Relaxed structures: Pb3Sn2SSe4

Biaxial strain was applied to Pb3Sn2SSe4 in the (0001) plane. Positive strain is tensile. The atoms and the rest of the lattice relaxed, so that the only stress is the imposed one.

Pb3Sn2SSe4 (R3m), relaxed in GAM (VASP) (doubtful: the cells may differ in a second way, such as a distortion that only some of them made, so their differences needn't come from the stated change):
{"group": "R3m", "cell": {"a": 4.406, "c": 57.963}, "sites": [["Pb", "3a", 0, 0, 0.2045], ["Pb", "3a", 0, 0, 0.4031], ["Pb", "3a", 0, 0, 0.6063], ["S", "3a", 0, 0, 0.2964], ["Se", "3a", 0, 0, 0.0964], ["Se", "3a", 0, 0, 0.4956], ["Se", "3a", 0, 0, 0.6942], ["Se", "3a", 0, 0, 0.8978], ["Sn", "3a", 0, 0, 0.0021], ["Sn", "3a", 0, 0, 0.8037]]}

Pb3Sn2SSe4 (R3m), -1.5% biaxial strain in the (0001) plane, relaxed in r2SCAN (VASP):
{"group": "R3m", "cell": {"a": 4.231, "c": 53.429}, "sites": [["Pb", "3a", 0, 0, 0.2002], ["Pb", "3a", 0, 0, 0.3989], ["Pb", "3a", 0, 0, 0.6026], ["S", "3a", 0, 0, 0.3017], ["Se", "3a", 0, 0, 0.1005], ["Se", "3a", 0, 0, 0.4989], ["Se", "3a", 0, 0, 0.6977], ["Se", "3a", 0, 0, 0.9015], ["Sn", "3a", 0, 0, 0.7996], ["Sn", "3a", 0, 0, 0.9983]]}

Pb3Sn2SSe4 (R3m), -1.5% biaxial strain in the (0001) plane, relaxed in PBEsol (VASP):
{"group": "R3m", "cell": {"a": 4.178, "c": 52.823}, "sites": [["Pb", "3a", 0, 0, 0.2003], ["Pb", "3a", 0, 0, 0.3989], ["Pb", "3a", 0, 0, 0.6027], ["S", "3a", 0, 0, 0.3018], ["Se", "3a", 0, 0, 0.1005], ["Se", "3a", 0, 0, 0.4989], ["Se", "3a", 0, 0, 0.6976], ["Se", "3a", 0, 0, 0.9016], ["Sn", "3a", 0, 0, 0.7996], ["Sn", "3a", 0, 0, 0.9982]]}

Pb3Sn2SSe4 (R3m), -1.5% biaxial strain in the (0001) plane, relaxed in GAM (VASP):
{"group": "R3m", "cell": {"a": 4.372, "c": 55.067}, "sites": [["Pb", "3a", 0, 0, 0.2003], ["Pb", "3a", 0, 0, 0.3988], ["Pb", "3a", 0, 0, 0.6024], ["S", "3a", 0, 0, 0.3014], ["Se", "3a", 0, 0, 0.1004], ["Se", "3a", 0, 0, 0.4994], ["Se", "3a", 0, 0, 0.698], ["Se", "3a", 0, 0, 0.9017], ["Sn", "3a", 0, 0, 0.7996], ["Sn", "3a", 0, 0, 0.998]]}

Pb3Sn2SSe4 (R3m), -3% biaxial strain in the (0001) plane, relaxed in r2SCAN (VASP):
{"group": "R3m", "cell": {"a": 4.166, "c": 54.23}, "sites": [["Pb", "3a", 0, 0, 0.3975], ["Pb", "3a", 0, 0, 0.601], ["Pb", "3a", 0, 0, 0.7998], ["S", "3a", 0, 0, 0.6982], ["Se", "3a", 0, 0, 0.0985], ["Se", "3a", 0, 0, 0.3023], ["Se", "3a", 0, 0, 0.5011], ["Se", "3a", 0, 0, 0.8994], ["Sn", "3a", 0, 0, 0.0017], ["Sn", "3a", 0, 0, 0.2004]]}

Pb3Sn2SSe4 (R3m), -3% biaxial strain in the (0001) plane, relaxed in PBEsol (VASP):
{"group": "R3m", "cell": {"a": 4.114, "c": 53.693}, "sites": [["Pb", "3a", 0, 0, 0.3973], ["Pb", "3a", 0, 0, 0.6011], ["Pb", "3a", 0, 0, 0.7998], ["S", "3a", 0, 0, 0.6982], ["Se", "3a", 0, 0, 0.0984], ["Se", "3a", 0, 0, 0.3024], ["Se", "3a", 0, 0, 0.5012], ["Se", "3a", 0, 0, 0.8995], ["Sn", "3a", 0, 0, 0.0018], ["Sn", "3a", 0, 0, 0.2004]]}

Pb3Sn2SSe4 (R3m), -4.5% biaxial strain in the (0001) plane, relaxed in r2SCAN (VASP):
{"group": "R3m", "cell": {"a": 4.102, "c": 55.077}, "sites": [["Pb", "3a", 0, 0, 0.2001], ["Pb", "3a", 0, 0, 0.3989], ["Pb", "3a", 0, 0, 0.6025], ["S", "3a", 0, 0, 0.3019], ["Se", "3a", 0, 0, 0.1006], ["Se", "3a", 0, 0, 0.4988], ["Se", "3a", 0, 0, 0.6977], ["Se", "3a", 0, 0, 0.9015], ["Sn", "3a", 0, 0, 0.7996], ["Sn", "3a", 0, 0, 0.9984]]}

Pb3Sn2SSe4 (R3m), -4.5% biaxial strain in the (0001) plane, relaxed in PBEsol (VASP):
{"group": "R3m", "cell": {"a": 4.051, "c": 54.592}, "sites": [["Pb", "3a", 0, 0, 0.3974], ["Pb", "3a", 0, 0, 0.601], ["Pb", "3a", 0, 0, 0.7997], ["S", "3a", 0, 0, 0.6981], ["Se", "3a", 0, 0, 0.0985], ["Se", "3a", 0, 0, 0.3025], ["Se", "3a", 0, 0, 0.5013], ["Se", "3a", 0, 0, 0.8995], ["Sn", "3a", 0, 0, 0.0017], ["Sn", "3a", 0, 0, 0.2004]]}

Pb3Sn2SSe4 (R3m), -4.5% biaxial strain in the (0001) plane, relaxed in GAM (VASP):
{"group": "R3m", "cell": {"a": 4.239, "c": 61.23}, "sites": [["Pb", "3a", 0, 0, 0.402], ["Pb", "3a", 0, 0, 0.6054], ["Pb", "3a", 0, 0, 0.8039], ["S", "3a", 0, 0, 0.694], ["Se", "3a", 0, 0, 0.0946], ["Se", "3a", 0, 0, 0.2979], ["Se", "3a", 0, 0, 0.4965], ["Se", "3a", 0, 0, 0.8956], ["Sn", "3a", 0, 0, 0.0058], ["Sn", "3a", 0, 0, 0.2043]]}

Pb3Sn2SSe4 (R3m), -4.5% biaxial strain in the (0001) plane, other dimensions held, relaxed in r2SCAN (VASP):
{"group": "R3m", "cell": {"a": 4.102, "c": 52.633}, "sites": [["Pb", "3a", 0, 0, 0.2002], ["Pb", "3a", 0, 0, 0.3989], ["Pb", "3a", 0, 0, 0.6028], ["S", "3a", 0, 0, 0.3019], ["Se", "3a", 0, 0, 0.1006], ["Se", "3a", 0, 0, 0.4987], ["Se", "3a", 0, 0, 0.6975], ["Se", "3a", 0, 0, 0.9016], ["Sn", "3a", 0, 0, 0.7996], ["Sn", "3a", 0, 0, 0.9983]]}

Pb3Sn2SSe4 (R3m), -4.5% biaxial strain in the (0001) plane, other dimensions held, relaxed in PBEsol (VASP):
{"group": "R3m", "cell": {"a": 4.051, "c": 51.986}, "sites": [["Pb", "3a", 0, 0, 0.3971], ["Pb", "3a", 0, 0, 0.6011], ["Pb", "3a", 0, 0, 0.7997], ["S", "3a", 0, 0, 0.698], ["Se", "3a", 0, 0, 0.0983], ["Se", "3a", 0, 0, 0.3026], ["Se", "3a", 0, 0, 0.5013], ["Se", "3a", 0, 0, 0.8995], ["Sn", "3a", 0, 0, 0.0018], ["Sn", "3a", 0, 0, 0.2004]]}

Pb3Sn2SSe4 (R3m), -4.5% biaxial strain in the (0001) plane, other dimensions held, relaxed in GAM (VASP):
{"group": "R3m", "cell": {"a": 4.239, "c": 54.399}, "sites": [["Pb", "3a", 0, 0, 0.3974], ["Pb", "3a", 0, 0, 0.6011], ["Pb", "3a", 0, 0, 0.7996], ["S", "3a", 0, 0, 0.6985], ["Se", "3a", 0, 0, 0.0984], ["Se", "3a", 0, 0, 0.3023], ["Se", "3a", 0, 0, 0.5009], ["Se", "3a", 0, 0, 0.8996], ["Sn", "3a", 0, 0, 0.0019], ["Sn", "3a", 0, 0, 0.2003]]}
